Relaxed structures: Mn2V2O7

Films of Mn2V2O7 with (010) faces were cut to different thicknesses. Each has the bulk's composition, and bare surfaces. The in-plane lattice was held at the bulk's, and all atoms relaxed.

The (010) surface of Mn2V2O7 (C2/m), 4.3 Å film, spin-polarized, relaxed in LDA (GPAW):
11
Lattice="4.9602 -0.0175 0 -1.1724 6.0285 0 0 0 16.1531" pbc="T T F"
Mn 2.48 -0.009 6.649
O 1.298 1.503 6.674
O 2.49 4.508 6.674
O 3.829 0.544 8.077
V 0.362 1.55 8.077
O -0.586 3.014 8.077
V 3.426 4.461 8.077
O -0.041 5.467 8.077
Mn 2.48 -0.009 9.504
O 1.298 1.503 9.479
O 2.49 4.508 9.479

The (010) surface of Mn2V2O7 (C2/m), 8.5 Å film, spin-polarized, relaxed in LDA (GPAW):
22
Lattice="4.9602 -0.0175 0 -1.1724 6.0285 0 0 0 20.4087" pbc="T T F"
O 1.218 1.393 6.567
O 2.569 4.618 6.567
Mn 2.48 -0.009 6.716
O -0.586 3.014 7.771
V 0.285 1.53 7.968
V 3.502 4.481 7.968
O 3.784 0.506 8.195
O 0.004 5.505 8.195
O 1.218 1.739 9.391
O 2.57 4.272 9.391
Mn 2.48 -0.009 9.715
Mn 1.894 3.005 10.693
O 3.156 1.258 11.017
O 0.632 4.753 11.017
O 0.59 2.491 12.213
O 3.197 3.52 12.213
V 4.089 1.467 12.44
V -0.301 4.544 12.44
O 0 0 12.638
Mn 1.894 3.005 13.692
O 3.156 1.603 13.841
O 0.632 4.407 13.841

The (010) surface of Mn2V2O7 (C2/m), 12.8 Å film, spin-polarized, relaxed in LDA (GPAW):
33
Lattice="4.9602 -0.0175 0 -1.1724 6.0285 0 0 0 24.6642" pbc="T T F"
O 1.233 1.403 6.583
O 2.555 4.608 6.583
Mn 2.48 -0.009 6.707
O -0.586 3.014 7.752
V 0.281 1.534 7.975
V 3.506 4.476 7.975
O 3.78 0.502 8.191
O 0.008 5.509 8.191
O 1.17 1.75 9.419
O 2.618 4.261 9.419
Mn 2.48 -0.009 9.686
Mn 1.894 3.005 10.738
O 3.162 1.343 10.906
O 0.626 4.668 10.906
O 0 0 12.332
V 4.12 1.493 12.332
O 0.615 2.562 12.332
O 3.172 3.449 12.332
V -0.332 4.518 12.332
O 3.162 1.343 13.758
O 0.626 4.668 13.758
Mn 1.894 3.005 13.926
Mn 2.48 -0.009 14.979
O 1.17 1.75 15.246
O 2.618 4.261 15.246
O 3.78 0.502 16.473
O 0.008 5.509 16.473
V 0.281 1.534 16.689
V 3.506 4.476 16.689
O -0.586 3.014 16.912
Mn 2.48 -0.009 17.957
O 1.233 1.403 18.081
O 2.555 4.608 18.081
